Relaxed structures from a DFT study of Si on Dy's site in Dy2O3 (Ia-3)

They can include metastable forms and reference structures, such as a clean host or a free molecule. Learned potentials proposed many of the starting structures, and made any amorphous part.

A periodic cell (Dy31O48Si, charge +1), relaxed in r2SCAN:
80
Lattice="0 0 -10.5989 0 10.5989 0 10.5989 0 0" pbc="T T T"
Dy 8.012 2.22 -10.564
Dy 2.62 2.957 -10.551
O 9.345 9.374 -9.854
O 3.844 1.38 -9.561
O 6.832 3.908 -9.562
O 1.493 6.736 -9.572
O 9.858 1.249 -9.379
O 1.221 9.859 -9.353
O 6.359 6.828 -9.251
O 1.04 3.847 -9.221
O 4.157 9.108 -9.241
O 6.735 1.028 -9.107
O 3.919 4.244 -9.104
O 9.239 6.441 -9.109
Dy 0.037 8.015 -8.381
Dy 5.326 2.658 -8.293
Dy 2.957 0.05 -7.98
Dy 7.62 5.321 -7.962
Dy 8.376 10.559 -8.017
Dy 2.308 5.327 -7.942
Dy 0.05 2.621 -7.643
Dy 5.278 7.958 -7.624
O 1.38 1.04 -6.755
O 9.246 4.239 -6.831
O 3.917 6.361 -6.785
O 6.689 9.559 -6.835
O 4.243 1.498 -6.682
O 6.36 3.815 -6.683
O 1.039 6.834 -6.693
O 9.569 9.105 -6.737
O 9.107 1.359 -6.445
O 1.496 3.92 -6.358
O 6.781 6.679 -6.363
O 3.77 9.247 -6.362
Dy 5.298 0 -5.301
Dy 10.598 0.001 -5.302
Dy 2.657 2.309 -5.274
Dy 7.958 2.975 -5.323
Dy 5.297 5.298 -5.303
Dy 10.597 5.299 -5.302
Dy 2.639 7.622 -5.279
Dy 7.939 8.289 -5.33
O 6.827 1.349 -4.242
O 3.814 3.919 -4.24
O 9.1 6.678 -4.246
O 1.489 9.239 -4.161
O 1.028 1.494 -3.865
O 9.558 3.765 -3.912
O 4.237 6.783 -3.922
O 6.354 9.1 -3.922
O 9.217 9.558 -3.85
O 3.908 1.041 -3.767
O 6.68 4.239 -3.82
O 1.349 6.359 -3.772
Dy 5.322 2.642 -2.981
Dy 10.547 7.978 -2.958
Dy 8.29 5.27 -2.66
Dy 2.219 0.038 -2.587
Dy 2.976 5.279 -2.642
Dy 7.642 10.548 -2.622
Dy 5.269 7.94 -2.31
Dy 10.558 2.584 -2.225
O 1.358 4.156 -1.494
O 6.678 6.355 -1.501
O 3.862 9.572 -1.496
O 6.438 1.49 -1.362
O 4.238 3.77 -1.354
O 9.556 6.751 -1.383
O 9.372 0.746 -1.254
O 0.748 9.344 -1.229
O 9.104 3.862 -1.029
O 3.764 6.69 -1.041
O 6.751 9.218 -1.043
O 1.247 1.222 -0.743
Dy 7.978 7.643 -0.053
Dy 5.298 -0.001 -0.002
Si 10.596 -0.001 -0.003
Dy 5.299 5.299 -0.004
Dy 10.597 5.3 -0.003
Dy 2.582 8.377 -0.042

A periodic cell (Dy31O48Si, charge -1), relaxed in r2SCAN:
80
Lattice="0 0 -10.5989 0 10.5989 0 10.5989 0 0" pbc="T T T"
Dy 7.883 2.346 -10.594
Dy 5.297 5.334 -10.594
Dy 2.613 8.305 -10.561
Si 10.177 0.191 -10.401
O 9.145 9.449 -9.698
O 1.487 6.585 -9.599
O 3.808 1.398 -9.548
O 6.792 3.954 -9.539
O 9.488 1.441 -9.27
O 1.018 3.765 -9.262
O 6.373 6.824 -9.235
O 4.373 9.147 -9.228
O 6.651 1.079 -9.084
O 3.94 4.278 -9.102
O 9.197 6.381 -9.146
O 1.617 9.205 -8.758
Dy 5.275 2.669 -8.274
Dy 0.027 7.931 -8.275
Dy 2.291 5.273 -7.98
Dy 7.612 5.325 -7.951
Dy 8.229 -0.001 -7.926
Dy 3.013 10.581 -7.948
Dy 0.019 2.623 -7.641
Dy 5.295 7.956 -7.61
O 1.375 1.048 -6.817
O 9.23 4.232 -6.83
O 3.915 6.329 -6.822
O 6.665 9.547 -6.777
O 6.348 3.82 -6.668
O 1.01 6.733 -6.693
O 9.493 9.079 -6.715
O 4.275 1.523 -6.638
O 9.074 1.369 -6.392
O 1.484 3.887 -6.376
O 6.783 6.671 -6.34
O 3.849 9.223 -6.319
Dy 2.632 7.598 -5.353
Dy 5.298 0.002 -5.283
Dy 2.627 2.283 -5.286
Dy 7.95 2.987 -5.305
Dy 0 5.252 -5.304
Dy 5.282 5.299 -5.301
Dy 7.945 8.274 -5.289
Dy 0.002 10.573 -5.347
O 1.456 9.202 -4.383
O 3.777 3.933 -4.254
O 9.084 6.624 -4.29
O 6.818 1.37 -4.237
O 0.964 1.462 -3.994
O 9.556 3.759 -3.922
O 1.381 6.312 -3.866
O 4.25 6.818 -3.937
O 6.37 9.117 -3.903
O 3.923 1.022 -3.826
O 6.654 4.248 -3.808
O 9.229 9.561 -3.81
Dy 5.264 2.644 -2.999
Dy 0.034 7.926 -3.018
Dy 8.296 5.271 -2.661
Dy 2.986 5.338 -2.64
Dy 2.298 10.53 -2.637
Dy 7.632 10.579 -2.631
Dy 0.069 2.586 -2.273
Dy 5.29 7.965 -2.295
O 1.293 8.829 -1.562
O 1.342 4.312 -1.529
O 6.694 6.361 -1.493
O 3.982 9.586 -1.493
O 6.369 1.523 -1.392
O 1.787 1.568 -1.37
O 4.287 3.847 -1.381
O 9.53 6.777 -1.405
O 9.277 0.887 -1.232
O 9.099 3.872 -1.063
O 6.801 9.242 -1.054
O 3.833 6.69 -1.023
Dy 5.279 0.021 -0.006
Dy 2.663 2.983 -0.042
Dy 10.59 5.301 -0.026
Dy 7.966 7.635 -0.042

A periodic cell (Dy31O48Si, atomic moments summing to 0.6 μB), relaxed in r2SCAN:
80
Lattice="0 0 -10.5989 0 10.5989 0 10.5989 0 0" pbc="T T T"
Dy 7.88 2.352 -10.587
Dy 5.284 5.327 -10.595
Dy 2.605 8.324 -10.582
Si 10.06 0.142 -10.448
O 9.193 9.437 -9.765
O 1.497 6.616 -9.581
O 3.829 1.39 -9.548
O 6.803 3.948 -9.547
O 9.621 1.365 -9.323
O 1.026 3.777 -9.255
O 6.367 6.821 -9.241
O 4.329 9.141 -9.227
O 6.697 1.079 -9.088
O 3.942 4.267 -9.098
O 9.21 6.404 -9.145
O 1.492 9.381 -8.918
Dy 5.284 2.665 -8.27
Dy 0.056 7.939 -8.289
Dy 2.307 5.28 -7.968
Dy 7.617 5.334 -7.951
Dy 2.998 10.587 -7.957
Dy 8.247 10.588 -7.9
Dy 0.046 2.641 -7.626
Dy 5.289 7.953 -7.614
O 1.379 1.054 -6.799
O 9.239 4.239 -6.837
O 3.92 6.336 -6.813
O 6.668 9.553 -6.788
O 6.358 3.825 -6.678
O 1.033 6.765 -6.693
O 9.505 9.086 -6.729
O 4.273 1.514 -6.643
O 9.083 1.372 -6.421
O 1.488 3.895 -6.37
O 6.786 6.677 -6.349
O 3.826 9.223 -6.336
Dy 2.641 2.287 -5.281
Dy 7.952 2.989 -5.315
Dy 0.002 5.272 -5.305
Dy 5.29 5.299 -5.305
Dy 2.642 7.602 -5.325
Dy 7.947 8.272 -5.296
Dy 0.016 10.578 -5.33
Dy 5.282 10.597 -5.282
O 6.82 1.361 -4.252
O 3.793 3.929 -4.255
O 9.087 6.634 -4.285
O 1.465 9.212 -4.339
O 0.989 1.469 -3.957
O 9.562 3.765 -3.93
O 4.257 6.809 -3.934
O 6.364 9.108 -3.906
O 3.923 1.034 -3.803
O 6.669 4.245 -3.819
O 1.379 6.32 -3.844
O 9.227 9.565 -3.818
Dy 5.288 2.648 -3.002
Dy 0.028 7.936 -3.005
Dy 8.303 5.266 -2.67
Dy 7.61 10.554 -2.66
Dy 2.994 5.324 -2.648
Dy 2.274 10.556 -2.609
Dy 0.067 2.608 -2.267
Dy 5.278 7.955 -2.295
O 1.355 4.282 -1.526
O 6.692 6.349 -1.496
O 1.189 8.926 -1.493
O 3.964 9.585 -1.486
O 6.411 1.523 -1.389
O 4.279 3.82 -1.378
O 9.535 6.758 -1.405
O 9.298 0.799 -1.227
O 1.636 1.48 -1.205
O 9.112 3.851 -1.061
O 3.818 6.683 -1.034
O 6.798 9.23 -1.05
Dy 7.952 7.602 -0.062
Dy 5.288 0.007 -0.001
Dy 2.661 2.972 -0.028
Dy 0.005 5.306 -0.02

A periodic cell (Dy31O48Si, charge +1), relaxed in r2SCAN:
80
Lattice="0 0 -10.5989 0 10.5989 0 10.5989 0 0" pbc="T T T"
Dy 7.922 2.311 -10.592
Dy 2.603 2.981 -10.579
Dy 5.304 5.282 -10.579
Dy 7.95 7.612 -10.588
Dy 5.29 10.518 -10.568
O 6.786 3.916 -9.551
O 1.503 6.7 -9.542
O 4.463 8.832 -9.497
O 9.176 9.237 -9.544
O 9.548 1.499 -9.221
O 1.034 3.824 -9.236
O 6.387 6.757 -9.206
O 6.629 1.032 -9.102
O 3.911 4.165 -9.083
O 9.258 6.369 -9.091
O 3.478 1.014 -9.013
O 1.585 9.681 -8.921
Dy 0.02 7.94 -8.275
Dy 5.285 2.611 -8.203
Si 2.629 0.002 -7.951
Dy 2.315 5.301 -7.953
Dy 7.618 5.298 -7.953
Dy 8.29 0 -7.95
Dy 5.283 7.987 -7.701
Dy 0.018 2.66 -7.628
O 1.586 0.918 -6.98
O 3.48 9.588 -6.889
O 9.258 4.232 -6.809
O 3.909 6.434 -6.818
O 6.628 9.565 -6.803
O 6.385 3.842 -6.697
O 1.033 6.775 -6.667
O 9.547 9.099 -6.682
O 9.178 1.363 -6.357
O 4.456 1.766 -6.411
O 1.504 3.899 -6.364
O 6.786 6.683 -6.355
Dy 5.288 0.083 -5.338
Dy 2.707 2.341 -5.282
Dy 7.95 2.986 -5.316
Dy 5.304 5.319 -5.322
Dy 10.588 5.284 -5.301
Dy 2.6 7.619 -5.324
Dy 7.921 8.288 -5.309
Dy 0.009 10.561 -5.297
O 6.795 1.356 -4.28
O 9.107 6.676 -4.253
O 1.523 9.225 -4.265
O 3.799 3.953 -4.23
O 1.031 1.487 -3.972
O 4.235 6.839 -3.967
O 9.546 3.8 -3.928
O 6.335 9.117 -3.933
O 3.921 1.029 -3.775
O 6.666 4.255 -3.825
O 1.394 6.369 -3.842
O 9.251 9.57 -3.82
Dy 5.297 2.645 -2.99
Dy 10.591 7.95 -2.981
Dy 2.306 0 -2.651
Dy 7.598 -0.001 -2.652
Dy 2.988 5.299 -2.651
Dy 8.274 5.301 -2.652
Dy 10.591 2.647 -2.323
Dy 5.297 7.953 -2.316
O 9.25 1.029 -1.482
O 1.393 4.23 -1.462
O 6.665 6.344 -1.48
O 3.921 9.569 -1.528
O 6.337 1.484 -1.373
O 9.546 6.799 -1.375
O 4.237 3.761 -1.338
O 1.032 9.11 -1.331
O 9.106 3.923 -1.051
O 3.798 6.647 -1.075
O 1.524 1.375 -1.038
O 6.795 9.244 -1.024
Dy 0.01 0.036 -0.006
Dy 10.587 5.315 -0.002
Dy 2.708 8.259 -0.02

A periodic cell (Dy31O48Si, charge -1), relaxed in r2SCAN:
80
Lattice="0 0 -10.5989 0 10.5989 0 10.5989 0 0" pbc="T T T"
Dy 5.293 5.319 -10.577
Dy 7.933 7.609 -10.589
Dy 2.714 8.283 -10.587
Dy 5.295 10.567 -10.554
O 4.053 1.58 -9.91
O 6.782 3.921 -9.569
O 1.485 6.711 -9.539
O 9.136 9.221 -9.548
O 4.4 8.897 -9.389
O 9.56 1.506 -9.234
O 1.022 3.817 -9.232
O 6.381 6.768 -9.208
O 6.715 1.021 -9.092
O 3.902 4.294 -9.104
O 9.24 6.335 -9.096
O 1.37 9.668 -8.918
Dy 5.251 2.59 -8.326
Dy 10.57 7.91 -8.26
Si 2.428 0.045 -7.977
Dy 7.581 5.299 -7.952
Dy 2.295 5.297 -7.95
Dy 8.31 10.594 -7.944
Dy 10.573 2.679 -7.626
Dy 5.244 8.007 -7.594
O 1.369 0.878 -6.915
O 9.242 4.258 -6.81
O 3.9 6.318 -6.792
O 6.696 9.566 -6.805
O 6.382 3.838 -6.698
O 1.023 6.774 -6.658
O 9.551 9.08 -6.652
O 4.402 1.722 -6.51
O 1.483 3.876 -6.358
O 9.137 1.373 -6.342
O 6.777 6.677 -6.335
O 3.912 9.115 -6.144
Dy 5.267 0.029 -5.364
Dy 2.711 2.311 -5.303
Dy 7.925 2.989 -5.317
Dy 5.291 5.277 -5.33
Dy 10.596 5.286 -5.284
Dy 2.666 7.596 -5.281
Dy 7.914 8.281 -5.296
Dy 10.569 10.561 -5.252
O 6.817 1.383 -4.251
O 3.78 3.923 -4.254
O 9.1 6.665 -4.248
O 1.474 9.214 -4.225
O 1.032 1.486 -3.961
O 9.536 3.797 -3.933
O 4.265 6.764 -3.916
O 6.358 9.113 -3.926
O 3.919 1.049 -3.772
O 6.664 4.253 -3.812
O 1.35 6.333 -3.784
O 9.232 9.543 -3.795
Dy 5.307 2.638 -2.978
Dy 10.596 7.938 -2.968
Dy 7.594 0.001 -2.659
Dy 2.999 5.306 -2.655
Dy 2.314 0 -2.642
Dy 8.274 5.294 -2.65
Dy -0.001 2.655 -2.324
Dy 5.308 7.961 -2.323
O 9.243 1.036 -1.497
O 1.352 4.272 -1.528
O 6.668 6.343 -1.492
O 3.922 9.541 -1.529
O 6.39 1.49 -1.397
O 4.269 3.863 -1.407
O 9.538 6.79 -1.365
O 1.035 9.107 -1.321
O 1.476 1.383 -1.056
O 9.104 3.924 -1.05
O 6.835 9.21 -1.077
O 3.784 6.682 -1.05
Dy 10.573 0.032 -0.032
Dy 7.924 2.309 -0.002
Dy 2.676 3.02 -0.034
Dy 10.597 5.305 -0.01

A periodic cell (Dy31O48Si, charge -3), relaxed in r2SCAN:
80
Lattice="0 0 -10.5989 0 10.5989 0 10.5989 0 0" pbc="T T T"
Dy 5.253 5.292 -10.565
Dy 7.931 7.615 -10.57
Dy 2.704 8.3 -10.561
Dy 5.305 10.541 -10.556
Dy 0.106 0.145 -10.495
Dy 2.57 2.918 -10.535
O 4.248 1.706 -10.15
O 6.763 3.907 -9.564
O 1.485 6.714 -9.558
O 9.131 9.234 -9.534
O 4.466 8.814 -9.431
O 9.43 1.533 -9.226
O 0.953 3.934 -9.219
O 6.398 6.738 -9.196
O 6.69 0.987 -9.081
O 3.868 4.274 -9.075
O 9.241 6.351 -9.104
O 1.387 9.574 -8.969
Si 2.242 0.45 -8.316
Dy 5.221 2.55 -8.348
Dy 10.592 7.944 -8.275
Dy 2.27 5.302 -7.952
Dy 7.602 5.275 -7.955
Dy 8.292 10.588 -7.949
Dy 0.079 2.562 -7.7
Dy 5.242 7.997 -7.579
O 1.369 0.885 -6.798
O 9.261 4.245 -6.815
O 3.901 6.299 -6.794
O 6.708 9.547 -6.798
O 6.399 3.827 -6.716
O 1.022 6.776 -6.658
O 9.551 9.069 -6.653
O 4.482 1.764 -6.447
O 1.511 3.872 -6.36
O 9.131 1.349 -6.348
O 6.78 6.654 -6.327
O 4.024 9.027 -6.029
Dy 5.287 0.023 -5.355
Dy 2.714 2.269 -5.328
Dy 7.943 2.971 -5.346
Dy 5.28 5.233 -5.34
Dy 10.596 5.261 -5.315
Dy 2.678 7.573 -5.271
Dy 7.926 8.268 -5.294
Dy -0.001 10.554 -5.28
O 9.105 6.651 -4.254
O 6.857 1.364 -4.24
O 3.77 3.902 -4.248
O 1.482 9.187 -4.234
O 1.024 1.477 -3.972
O 9.53 3.795 -3.944
O 4.275 6.718 -3.903
O 6.391 9.09 -3.907
O 3.93 1.027 -3.769
O 6.662 4.234 -3.82
O 1.347 6.312 -3.772
O 9.252 9.52 -3.798
Dy 5.297 2.616 -2.958
Dy 0.013 7.942 -2.956
Dy 8.261 5.293 -2.659
Dy 2.315 10.576 -2.658
Dy 2.999 5.269 -2.628
Dy 7.642 10.587 -2.645
Dy 10.594 2.643 -2.341
Dy 5.304 7.941 -2.32
O 9.266 1.064 -1.485
O 1.346 4.249 -1.496
O 6.657 6.327 -1.48
O 3.931 9.528 -1.538
O 6.427 1.453 -1.431
O 4.283 3.875 -1.419
O 9.511 6.807 -1.379
O 1.05 9.121 -1.328
O 1.498 1.393 -1.176
O 9.083 3.94 -1.062
O 6.84 9.196 -1.082
O 3.77 6.672 -1.048
Dy 7.9 2.307 -0.018
Dy 10.589 5.329 -0.019

A periodic cell (Dy31O48Si, charge -2, atomic moments summing to 0.5 μB), relaxed in r2SCAN:
80
Lattice="0 0 -10.5989 0 10.5989 0 10.5989 0 0" pbc="T T T"
Dy 0.041 0.099 -10.565
Dy 5.26 5.299 -10.569
Dy 7.928 7.608 -10.577
Dy 2.709 8.303 -10.56
Dy 5.325 10.549 -10.564
Dy 2.604 2.936 -10.547
O 4.198 1.641 -10.03
O 6.775 3.921 -9.566
O 1.481 6.725 -9.544
O 9.139 9.233 -9.543
O 4.41 8.911 -9.376
O 9.475 1.529 -9.228
O 0.964 3.907 -9.217
O 6.374 6.757 -9.203
O 6.711 1.003 -9.085
O 3.878 4.277 -9.079
O 9.231 6.349 -9.092
O 1.38 9.603 -8.921
Si 2.091 0.476 -8.321
Dy 5.253 2.579 -8.337
Dy 10.578 7.927 -8.257
Dy 7.583 5.291 -7.95
Dy 2.276 5.304 -7.948
Dy 8.3 10.592 -7.942
Dy 0.009 2.638 -7.661
Dy 5.234 8.001 -7.58
O 1.341 0.862 -6.813
O 9.246 4.251 -6.811
O 3.895 6.305 -6.787
O 6.7 9.555 -6.803
O 6.382 3.829 -6.695
O 1.015 6.772 -6.651
O 9.545 9.074 -6.646
O 4.399 1.697 -6.53
O 1.491 3.871 -6.358
O 9.127 1.363 -6.34
O 6.774 6.664 -6.325
O 3.978 9.063 -6.083
Dy 5.27 0.02 -5.364
Dy 2.703 2.282 -5.319
Dy 7.93 2.98 -5.323
Dy 5.277 5.259 -5.327
Dy 10.596 5.274 -5.291
Dy 2.669 7.59 -5.277
Dy 7.914 8.272 -5.291
Dy 10.57 10.553 -5.25
O 3.772 3.904 -4.251
O 6.826 1.375 -4.248
O 9.1 6.657 -4.248
O 1.472 9.197 -4.221
O 1.025 1.481 -3.967
O 9.527 3.797 -3.936
O 4.259 6.736 -3.901
O 6.368 9.101 -3.916
O 3.923 1.039 -3.78
O 6.654 4.243 -3.807
O 1.346 6.317 -3.769
O 9.233 9.523 -3.785
Dy 5.293 2.625 -2.959
Dy 0.002 7.939 -2.955
Dy 2.317 10.585 -2.652
Dy 7.614 10.593 -2.655
Dy 2.993 5.276 -2.627
Dy 8.263 5.294 -2.65
Dy 10.596 2.655 -2.334
Dy 5.302 7.946 -2.32
O 9.259 1.05 -1.488
O 1.346 4.255 -1.495
O 6.654 6.329 -1.482
O 3.928 9.531 -1.531
O 6.415 1.472 -1.417
O 4.253 3.849 -1.394
O 9.516 6.804 -1.37
O 1.039 9.12 -1.313
O 1.487 1.389 -1.139
O 9.093 3.936 -1.056
O 6.845 9.196 -1.085
O 3.771 6.679 -1.037
Dy 7.912 2.315 -0.01
Dy 10.591 5.326 -0.014

A periodic cell (Dy31O48Si, atomic moments summing to 0.6 μB), relaxed in r2SCAN:
80
Lattice="0 0 -10.5989 0 10.5989 0 10.5989 0 0" pbc="T T T"
Dy 10.591 0.038 -10.596
Dy 7.923 2.311 -10.591
Dy 5.303 5.298 -10.587
O 6.788 3.925 -9.553
O 1.5 6.688 -9.541
O 4.427 8.876 -9.481
O 9.158 9.23 -9.531
O 9.532 1.49 -9.206
O 1.035 3.8 -9.239
O 6.392 6.776 -9.209
O 6.611 1.042 -9.112
O 3.912 4.162 -9.104
O 9.258 6.357 -9.1
O 3.448 0.984 -8.927
O 1.563 9.654 -8.875
Dy 0.01 7.931 -8.273
Dy 5.266 2.605 -8.213
Dy 2.312 5.275 -7.971
Dy 7.614 5.299 -7.956
Dy 8.271 10.597 -7.952
Si 2.605 10.57 -7.909
Dy 5.274 7.996 -7.723
Dy 0.021 2.649 -7.631
O 1.562 0.891 -6.942
O 9.255 4.23 -6.815
O 3.904 6.432 -6.835
O 3.451 9.56 -6.845
O 6.617 9.558 -6.81
O 6.382 3.843 -6.704
O 1.027 6.766 -6.673
O 9.54 9.097 -6.678
O 4.464 1.776 -6.406
O 1.497 3.891 -6.367
O 6.783 6.678 -6.352
O 9.161 1.358 -6.35
Dy 5.284 0.088 -5.34
Dy 2.705 2.33 -5.283
Dy 7.929 2.984 -5.309
Dy 5.293 5.305 -5.322
Dy 10.587 5.279 -5.299
Dy 2.595 7.632 -5.334
Dy 7.915 8.284 -5.309
Dy 0.01 10.564 -5.28
O 6.785 1.353 -4.284
O 9.105 6.675 -4.253
O 3.781 3.948 -4.236
O 1.529 9.236 -4.247
O 1.028 1.497 -3.963
O 4.232 6.845 -3.986
O 9.533 3.801 -3.933
O 1.382 6.38 -3.853
O 6.333 9.115 -3.949
O 3.91 1.004 -3.815
O 6.651 4.253 -3.819
O 9.253 9.559 -3.82
Dy 0.003 7.96 -2.975
Dy 5.256 2.613 -2.935
Dy 2.994 5.319 -2.658
Dy 8.271 5.296 -2.652
Dy 2.332 0.042 -2.596
Dy 7.603 10.597 -2.649
Dy 10.584 2.645 -2.315
Dy 5.302 7.957 -2.321
O 3.905 9.499 -1.554
O 9.251 1.012 -1.477
O 1.402 4.227 -1.496
O 6.676 6.348 -1.478
O 6.431 1.501 -1.407
O 4.265 3.888 -1.384
O 9.554 6.796 -1.377
O 1.026 9.115 -1.309
O 9.11 3.923 -1.051
O 3.799 6.663 -1.068
O 6.786 9.246 -1.054
O 1.429 1.389 -1.022
Dy 5.203 0.006 -0.007
Dy 2.68 2.93 -0.05
Dy 0.009 5.292 -0.006
Dy 7.946 7.628 -0.002
Dy 2.71 8.256 -0.015

A periodic cell (Dy31O48Si, charge -1), relaxed in r2SCAN:
80
Lattice="0 0 -10.5989 0 10.5989 0 10.5989 0 0" pbc="T T T"
Dy 7.96 2.296 -10.595
Dy 5.278 5.351 -10.593
Dy 0.033 10.581 -10.563
Dy 5.3 10.582 -10.568
Dy 2.656 8.343 -10.528
O 4.145 1.671 -9.995
O 6.776 3.919 -9.576
O 1.518 6.633 -9.557
O 4.492 8.846 -9.46
O 9.033 9.235 -9.533
O 9.581 1.499 -9.198
O 1.045 3.805 -9.215
O 6.399 6.762 -9.195
O 1.231 9.404 -9.201
O 6.724 1.038 -9.081
O 3.923 4.322 -9.091
O 9.229 6.317 -9.127
Dy 5.275 2.621 -8.385
Dy 10.583 7.94 -8.296
Dy 2.312 5.317 -7.953
Dy 7.607 5.279 -7.97
Dy 8.309 0.008 -7.934
Dy 5.295 8.007 -7.677
Dy 0.062 2.63 -7.605
Si 3.033 0.222 -7.475
O 9.267 4.223 -6.833
O 3.924 6.444 -6.811
O 6.651 9.583 -6.777
O 1.576 0.902 -6.687
O 4.162 1.484 -6.675
O 6.337 3.799 -6.684
O 1.043 6.793 -6.664
O 9.552 9.103 -6.647
O 6.815 6.678 -6.363
O 3.634 9.471 -6.375
O 9.19 1.381 -6.326
O 1.506 3.907 -6.333
Dy 5.319 0.03 -5.264
Dy 7.961 3.005 -5.322
Dy 5.309 5.334 -5.332
Dy 10.597 5.309 -5.306
Dy 2.631 7.661 -5.321
Dy 7.941 8.29 -5.303
Dy 0.017 10.57 -5.266
Dy 2.656 2.36 -5.203
O 6.808 1.393 -4.29
O 3.828 3.976 -4.264
O 9.1 6.67 -4.261
O 1.502 9.24 -4.232
O 4.257 6.852 -3.967
O 1.039 1.519 -3.913
O 9.553 3.813 -3.935
O 6.33 9.127 -3.948
O 3.95 1.1 -3.78
O 6.685 4.283 -3.832
O 1.377 6.377 -3.848
O 9.238 9.546 -3.807
Dy 5.332 2.689 -2.957
Dy 0.011 7.959 -2.979
Dy 2.999 5.359 -2.665
Dy 2.311 0.021 -2.612
Dy 7.629 0.018 -2.646
Dy 8.293 5.307 -2.645
Dy 10.591 2.656 -2.295
Dy 5.287 7.982 -2.296
O 9.24 1.048 -1.497
O 1.365 4.293 -1.548
O 6.667 6.353 -1.501
O 3.929 9.586 -1.53
O 6.424 1.51 -1.416
O 4.27 3.905 -1.425
O 9.558 6.8 -1.374
O 1.047 9.139 -1.414
O 3.787 6.7 -1.079
O 6.843 9.223 -1.112
O 1.482 1.404 -1.037
O 9.102 3.932 -1.042
Dy 2.677 3.034 -0.044
Dy 0.015 5.306 -0.001
Dy 7.942 7.615 -0.002

A periodic cell (Dy31O48Si, charge -1), relaxed in r2SCAN:
80
Lattice="0 0 -10.5989 0 10.5989 0 10.5989 0 0" pbc="T T T"
Dy 0.021 0.017 -10.558
Dy 7.923 2.273 -10.592
Dy 2.693 8.262 -10.563
Dy 5.298 10.56 -10.59
O 4.238 1.716 -10.145
O 6.771 3.897 -9.576
O 1.474 6.659 -9.541
O 4.44 8.86 -9.45
O 9.137 9.201 -9.533
O 9.552 1.464 -9.198
O 1.005 3.789 -9.22
O 6.37 6.755 -9.21
O 6.713 0.982 -9.086
O 3.891 4.296 -9.093
O 9.22 6.314 -9.113
O 1.459 9.518 -8.795
Dy 5.221 2.551 -8.356
Dy 10.568 7.891 -8.241
Dy 2.277 5.265 -7.952
Dy 7.581 5.264 -7.964
Dy 8.286 10.56 -7.927
Si 2.584 10.533 -7.844
Dy 5.237 7.967 -7.678
Dy 0.02 2.599 -7.607
O 1.438 0.78 -6.779
O 9.245 4.198 -6.829
O 3.875 6.386 -6.809
O 6.601 9.53 -6.802
O 6.365 3.83 -6.716
O 0.997 6.731 -6.652
O 9.505 9.041 -6.638
O 3.423 9.405 -6.634
O 4.434 1.746 -6.463
O 6.76 6.653 -6.355
O 9.134 1.334 -6.333
O 1.479 3.848 -6.348
Dy 5.233 0.053 -5.369
Dy 5.261 5.265 -5.356
Dy 2.682 2.277 -5.295
Dy 7.9 2.962 -5.342
Dy 10.57 5.242 -5.287
Dy 2.585 7.626 -5.339
Dy 7.881 8.248 -5.294
Dy 10.571 10.534 -5.251
O 6.764 1.335 -4.311
O 3.761 3.926 -4.263
O 9.075 6.628 -4.248
O 1.476 9.195 -4.196
O 4.218 6.821 -3.981
O 6.296 9.105 -3.954
O 1.007 1.46 -3.93
O 9.506 3.756 -3.934
O 3.898 1.011 -3.772
O 6.636 4.233 -3.834
O 1.339 6.349 -3.843
O 9.211 9.493 -3.789
Dy 5.281 2.629 -2.976
Dy 10.574 7.918 -2.957
Dy 2.973 5.317 -2.68
Dy 8.251 5.256 -2.651
Dy 7.598 10.58 -2.673
Dy 2.292 10.583 -2.61
Dy 10.582 2.624 -2.31
Dy 5.28 7.946 -2.325
O 9.264 0.979 -1.459
O 4.25 3.895 -1.45
O 1.341 4.264 -1.546
O 6.653 6.328 -1.5
O 3.908 9.524 -1.532
O 6.443 1.487 -1.45
O 9.525 6.755 -1.372
O 1.021 9.086 -1.293
O 3.768 6.671 -1.068
O 6.836 9.194 -1.11
O 1.473 1.374 -1.033
O 9.09 3.891 -1.048
Dy 2.67 3.007 -0.043
Dy 5.278 5.289 0
Dy 10.582 5.275 0.001
Dy 7.934 7.594 -0.003
